Hexagonal Sc6ZnSb2 from first principles

The starting structure is a calculated one from the Alexandria database (agm002239204).

Method
VASP relaxed the cell in r2SCAN, with PBE PAW potentials (Sc_sv, Zn, Sb), a 450 eV cutoff, Gaussian smearing of 0.1 eV. A copy was also relaxed with PBEsol (VASP) and the machine-learned potential SevenNet-0.

Computing times, on virtual CPUs of a shared Intel Xeon server
Method | k-points | One run
r2SCAN (VASP) | 5×5×8 | 2.5 min on 4 CPUs
PBEsol (VASP) | 5×5×8 | 2.2 min on 1 CPU
revTPSS (VASP) | 5×5×8 | 2.9 min on 12 CPUs
HSE06 (VASP) | 6×6×8 | 66 min on 16 CPUs
N12-SX (VASP) | 6×6×8 | 84 min on 16 CPUs
SevenNet-0 | n/a | under 1 s on 1 CPU
One run is the wall time to compute the 9-atom cell from scratch, at fixed geometry with those k-points, plus any analysis of its bands, orbitals and charges, which differs between methods. HSE06 (VASP) takes its exact exchange from every second k-point along each axis. N12-SX (VASP) takes its exact exchange from every second k-point along each axis.

The density of states is a broadened average over interpolated bands, and can be 20% or more from the value at the Fermi level itself. The k-mesh alone can make changes of about 3% in the density of states, so its trend here is hardly resolved.

Structure
The crystal is hexagonal (P-62m). Its primitive cell in POSCAR format:
Sc6ZnSb2
1.0
7.75 0 0
-3.875 6.7117 0
0 0 3.9245
Sc Zn Sb
6 1 2
Direct
0 0.6073 0
0.6073 0 0
0.3927 0.3927 0
0 0.2528 0.5
0.2528 0 0.5
0.7472 0.7472 0.5
0 0 0
0.6667 0.3333 0.5
0.3333 0.6667 0.5

Properties
Method | Formation energy (eV/atom) | Bulk modulus (GPa) | Density of states within 0.4 eV of E_F (states/eV per atom) | Shear modulus (GPa)
r2SCAN | −0.666 | n/a | 1.14 | n/a
PBEsol | −0.606 | 78 | 1.31 | 48
SevenNet-0 | −0.651 | 64 | n/a | 14

The hybrid HSE06 in the program VASP disagrees on the density of states within 0.4 eV of E_F, giving 0.75 states/eV per atom. The hybrid N12-SX in the program VASP disagrees on the density of states within 0.4 eV of E_F, giving 0.77 states/eV per atom. LDA in the program GPAW has no result, as it didn't converge within the allowed steps.

Stability
At 0 K, PBEsol finds no imaginary vibration at the zone centre, though SevenNet-0 finds it unstable, with imaginary vibration in a supercell of 18 atoms (down to 40i cm⁻¹).